NbTiZnIn (P4mm)

NbTiZnIn was derived from HfTiZnIn (P4mm) by replacing Hf by Nb.

How was it computed?
Structure relaxed by r2SCAN in our DFT code. Relaxed separately: the hybrid HSE06 (our DFT code).

Computing times, on virtual CPUs of a shared AMD EPYC server
Method | k-points | One run
r2SCAN (our DFT code) | 13×13×5 | 45 s on 1 CPU
r2SCAN-L (VASP) | 13×13×5 | not given
TPSS (VASP) | 13×13×5 | not given
HISS (our DFT code) | 11×11×4 | 41 s on 4 CPUs
HSE06 (our DFT code) | 11×11×4 | 34 s on 4 CPUs
One run is the wall time to compute the 4-atom cell from scratch, at fixed geometry with those k-points, plus any analysis of its bands, orbitals and charges, which differs between methods.

The plasma energy is the unscreened one, from the bands' slopes on the Fermi surface, which was sampled on a fine grid of its own, and not on the k-mesh. It is not the plasmon's energy, which is shifted by transitions between bands. Among metals that have been measured, Drude fits to optical data mostly come within 10% of such values for simple and noble metals. They are up to about 40% lower for transition metals and their compounds, and lower still for strongly correlated ones. The mean over directions is a root mean square, and can be far from the value in any one direction: here the values in the basal plane and along c differ by a factor of up to 2.4. The resistivity is only the part that phonons cause in a perfect, ordered crystal, by the Boltzmann equation with harmonic phonons and no thermal expansion. In tests, half of 74 compounds measured 1.1 to 2 times r2SCAN's value, or 1.2 to 2.1 times PBEsol's, in part from their defects. A quarter measured more, carbides often several times as much, and a few about a third less than was computed. The mean over directions is the inverse of the mean conductivity, and is near a polycrystal's value. HSE06 tends to make a metal's bands too wide and its moments too large, so a GGA is often nearer to measurement.

Where are the atoms?
The crystal is tetragonal (P4mm). Its primitive cell in extended XYZ format, in Å:
4
Lattice="2.8922 0 0 0 2.8922 0 0 0 8.2847" pbc="T T T"
Ti 0 0 3.745
Zn 1.446 1.446 1.919
In 1.446 1.446 5.986
Nb 0 0 8.276

What is known of its stability?
At 0 K, r2SCAN finds no imaginary vibration in a supercell of 128 atoms.

What does the calculation predict?
Property | Method and value
Formation energy (eV/atom) | r2SCAN gives −0.168, HSE06 gives −0.143
Volume per atom (Å³) | r2SCAN gives 17.33, HSE06 gives 17.34
Resistivity from phonons at 300 K (mean over directions), in μΩ cm | r2SCAN gives 18.0
Drude plasma energy (mean over directions), in eV | r2SCAN gives 3.94

It has no band gap in r2SCAN, and the states at the Fermi level are mainly Ti d and Nb d. It has none in HISS or HSE06 either.